Relaxed structures: Sr2In2O5

Biaxial strain was applied to Sr2In2O5 in the (100) plane. Positive strain is tensile. The atoms and the rest of the lattice relaxed, so that the only stress is the imposed one.

Sr2In2O5 (Ima2), -1.6% biaxial strain in the (100) plane, relaxed in r2SCAN (VASP):
{"group": "Ima2", "cell": {"a": 16.163, "b": 5.982, "c": 5.753}, "sites": [["In", "4a", 0, 0, 0.5099], ["In", "4b", 0.25, 0.0595, 0.4683], ["O", "4b", 0.25, 0.1133, 0.1044], ["O", "8c", 0.0157, 0.2449, 0.2558], ["O", "8c", 0.1381, 0.5742, 0.0477], ["Sr", "8c", 0.1072, 0.5217, 0.4987]]}

Sr2In2O5 (Ima2), -1.6% biaxial strain in the (100) plane, relaxed in PBEsol (VASP):
{"group": "Ima2", "cell": {"a": 16.013, "b": 5.975, "c": 5.742}, "sites": [["In", "4a", 0, 0, 0.5085], ["In", "4b", 0.25, 0.0596, 0.469], ["O", "4b", 0.25, 0.1126, 0.1046], ["O", "8c", 0.0172, 0.2436, 0.2532], ["O", "8c", 0.1382, 0.5785, 0.0532], ["Sr", "8c", 0.1074, 0.5221, 0.496]]}

Sr2In2O5 (Ima2), -0.8% biaxial strain in the (100) plane, relaxed in r2SCAN (VASP):
{"group": "Ima2", "cell": {"a": 16.026, "b": 6.031, "c": 5.8}, "sites": [["In", "4a", 0, 0, 0.4908], ["In", "4b", 0.25, 0.5614, 0.0323], ["O", "4b", 0.25, 0.6156, 0.3931], ["O", "8c", 0.0159, 0.7445, 0.2449], ["O", "8c", 0.1383, 0.0763, 0.4503], ["Sr", "8c", 0.1071, 0.0233, 0.0032]]}

Sr2In2O5 (Ima2), -0.8% biaxial strain in the (100) plane, relaxed in PBEsol (VASP):
{"group": "Ima2", "cell": {"a": 15.878, "b": 6.023, "c": 5.789}, "sites": [["In", "4a", 0, 0, 0.5078], ["In", "4b", 0.25, 0.0615, 0.4684], ["O", "4b", 0.25, 0.1147, 0.1069], ["O", "8c", 0.0173, 0.2432, 0.2525], ["O", "8c", 0.1384, 0.5803, 0.0551], ["Sr", "8c", 0.1073, 0.5237, 0.4943]]}

Sr2In2O5 (Ima2), +0.8% biaxial strain in the (100) plane, relaxed in r2SCAN (VASP):
{"group": "Ima2", "cell": {"a": 15.762, "b": 6.128, "c": 5.893}, "sites": [["In", "4a", 0, 0, 0.4922], ["In", "4b", 0.25, 0.5654, 0.0336], ["O", "4b", 0.25, 0.6196, 0.3888], ["O", "8c", 0.0164, 0.7438, 0.2458], ["O", "8c", 0.1387, 0.0796, 0.4469], ["Sr", "8c", 0.107, 0.0266, 0.0066]]}

Sr2In2O5 (Ima2), +0.8% biaxial strain in the (100) plane, relaxed in PBEsol (VASP):
{"group": "Ima2", "cell": {"a": 15.618, "b": 6.121, "c": 5.883}, "sites": [["In", "4a", 0, 0, 0.5065], ["In", "4b", 0.25, 0.0657, 0.467], ["O", "4b", 0.25, 0.1183, 0.111], ["O", "8c", 0.0176, 0.2425, 0.2518], ["O", "8c", 0.1389, 0.5831, 0.0582], ["Sr", "8c", 0.1071, 0.527, 0.4912]]}

Sr2In2O5 (Ima2), +1.6% biaxial strain in the (100) plane, relaxed in r2SCAN (VASP):
{"group": "Ima2", "cell": {"a": 15.636, "b": 6.176, "c": 5.94}, "sites": [["In", "4a", 0, 0, 0.5073], ["In", "4b", 0.25, 0.0675, 0.4658], ["O", "4b", 0.25, 0.1212, 0.1131], ["O", "8c", 0.0167, 0.2435, 0.2541], ["O", "8c", 0.139, 0.5808, 0.0544], ["Sr", "8c", 0.107, 0.5284, 0.492]]}

Sr2In2O5 (Ima2), +1.6% biaxial strain in the (100) plane, relaxed in PBEsol (VASP):
{"group": "Ima2", "cell": {"a": 15.494, "b": 6.169, "c": 5.929}, "sites": [["In", "4a", 0, 0, 0.494], ["In", "4b", 0.25, 0.5679, 0.0337], ["O", "4b", 0.25, 0.6197, 0.3873], ["O", "8c", 0.0178, 0.7422, 0.2482], ["O", "8c", 0.1391, 0.0841, 0.4406], ["Sr", "8c", 0.1071, 0.0288, 0.0102]]}

Sr2In2O5 (Ima2), +1.6% biaxial strain in the (100) plane, other dimensions held, relaxed in r2SCAN (VASP):
{"group": "Ima2", "cell": {"a": 15.891, "b": 6.176, "c": 5.94}, "sites": [["In", "4a", 0, 0, 0.508], ["In", "4b", 0.25, 0.0668, 0.4667], ["O", "4b", 0.25, 0.1203, 0.1126], ["O", "8c", 0.0153, 0.2444, 0.2551], ["O", "8c", 0.1388, 0.5775, 0.0514], ["Sr", "8c", 0.1069, 0.5281, 0.4934]]}

Sr2In2O5 (Ima2), +1.6% biaxial strain in the (100) plane, other dimensions held, relaxed in PBEsol (VASP):
{"group": "Ima2", "cell": {"a": 15.746, "b": 6.169, "c": 5.929}, "sites": [["In", "4a", 0, 0, 0.4933], ["In", "4b", 0.25, 0.5672, 0.0328], ["O", "4b", 0.25, 0.6188, 0.3878], ["O", "8c", 0.0163, 0.7431, 0.2473], ["O", "8c", 0.139, 0.0809, 0.4434], ["Sr", "8c", 0.107, 0.0287, 0.0089]]}
